Computed properties of Co2Cu3Pt3 (Pm)

This crystal was modelled from Co2Pd3Ni3 (Pm; itself made from Ni by substitution) by replacing Pd by Cu, then replacing Ni by Pt.

We optimised the atoms and lattice with plane-wave PBEsol in our DFT code, keeping the symmetry. We then ran the hybrid HSE06 (our DFT code) and TASK (VASP) on the result. For comparison we relaxed it with the machine-learned potential PET-OMat-S.

Computing times, on virtual CPUs of a shared AMD EPYC server
Method | k-points | One run
PBEsol (our DFT code) | 9×12×8 | 3 min on 4 CPUs
TASK (VASP) | 9×12×8 | not given
r2SCAN (our DFT code) | 9×12×8 | 2.8 min on 4 CPUs
HSE06 (our DFT code) | 7×10×7 | 4.1 min on 16 CPUs
PET-OMat-S | n/a | under 1 s on 1 CPU
PBEsol+DMFT (w2dynamics) | 10×8×6 | not given
One run is the wall time to compute the 8-atom cell from scratch, at fixed geometry with those k-points, plus any analysis of its bands, orbitals and charges, which differs between methods. DMFT's k-points and times are for primitive cells, which can have fewer atoms, and one run covers its bands and all the iterations of its loop.

HSE06 tends to make a metal's bands too wide and its moments too large, so a GGA is often nearer to measurement. TASK is a meta-GGA for band gaps, whose exchange depends strongly on the kinetic energy density, with LDA correlation. The density of states is a broadened average over interpolated bands, and can be 20% or more from the value at the Fermi level itself. Bulk Co2Cu3Pt3 was computed with parallel spins. At its relaxed geometry under PBEsol, one antiparallel start ends about 20 meV per magnetic atom higher, and no other order was tried.

Property | Method and value
Formation energy (eV/atom) | PBEsol gives −0.012, PET-OMat-S gives −0.034
Spin moment per atom (μB) | PBEsol gives 0.52, HSE06 gives 0.59, TASK gives 0.60
Volume per atom (Å³) | PBEsol gives 12.69, PET-OMat-S gives 13.20
Bulk modulus (GPa) | PET-OMat-S gives 185
Density of states at E_F (states/eV per atom) | PBEsol gives 0.91, HSE06 gives 0.32, TASK gives 0.64

It has no band gap in PBEsol, and the states at the Fermi level are mainly Co d and Pt d. It has none in HSE06 either. Dynamical mean-field theory (PBEsol+DMFT in w2dynamics; U = 7.3 eV and J = 0.88 eV on Co d) describes the paramagnet at 600 K. Such results depend on U and J. The paramagnet is a metal whose quasiparticles are damped, so its mass enhancement is rough. It has a mass enhancement of 4.1 and unscreened d moments of up to 1.6 μB.

At 0 K, PET-OMat-S finds no imaginary vibration in a supercell of 64 atoms.

The crystal is monoclinic (Pm). Its primitive cell in extended XYZ format, in Å:
8
Lattice="5.2366 0 -0.1513 0 3.6934 0 -2.7691 0 5.3273" pbc="T T T"
Co 0.039 0 0.082
Co 1.2 1.847 1.221
Pt 2.564 0 2.555
Pt 2.582 0 -0.075
Pt 1.212 1.847 3.9
Cu -1.418 1.847 3.983
Cu 3.935 1.847 1.209
Cu -0.091 0 2.577